Computed properties of HfLi3AuHg (P3m1)

HfLi3AuHg was modelled from HfAu4Zn (C2/m) by replacing Zn by Hg, then replacing 75% of the Au by Li in an ordered pattern.

How was it computed?
The geometry is from PBEsol (420 eV cutoff) under symmetry constraints. Values from the hybrid HSE06, the machine-learned potential MACE-MPA-0 and r2SCAN follow a separate relaxation.

Computing times, on virtual CPUs of a shared AMD EPYC server
Method | k-points | One run
PBEsol | 12×12×6 | 56 s on 1 CPU
r2SCAN | 12×12×6 | 57 s on 1 CPU
HSE06 | 10×10×5 | 58 s on 6 CPUs
HISS | 10×10×5 | 57 s on 6 CPUs
MACE-MPA-0 | n/a | under 1 s on 1 CPU
One run is the wall time to compute the 6-atom cell from scratch, at fixed geometry with those k-points, plus any analysis of its bands, orbitals and charges, which differs between methods.

The cell's proportions changed by 71% as it relaxed. The relaxed crystal lies within 0.1 Å of the higher symmetry P-6m2. In a test of crystals so near a higher symmetry, about one in twenty had stopped over 1 meV per atom short of its minimum. HSE06 tends to make a metal's bands too wide and its moments too large, so a GGA is often nearer to measurement. The density of states is a broadened average over interpolated bands, and can be 20% or more from the value at the Fermi level itself.

Where are the atoms?
The crystal is trigonal, P3m1 (No. 156), with a = 4.662 Å, c = 5.726 Å. Its sites are Hg 1a (0, 0, 0.582); Hf 1a (0, 0, 0.082); Au 1c (2/3, 1/3, 0.084); Li 1b (1/3, 2/3, 0.837), 1c (2/3, 1/3, 0.585), 1b (1/3, 2/3, 0.329).

What is known of its stability?
At 0 K, PBEsol finds it unstable, with imaginary vibration at the zone centre (down to 25i cm⁻¹).

What does the calculation predict?
Method | Formation energy (eV/atom) | Volume per atom (Å³) | Bulk modulus (GPa) | Density of states within 0.4 eV of E_F (states/eV per atom)
PBEsol | −0.278 | 17.97 | n/a | 0.54
HSE06 | −0.246 | 18.56 | n/a | 0.44
MACE-MPA-0 | −0.246 | 18.52 | 39 | n/a
r2SCAN | −0.274 | 18.34 | n/a | 0.50

It has no band gap in PBEsol. It has none in HSE06 or HISS either.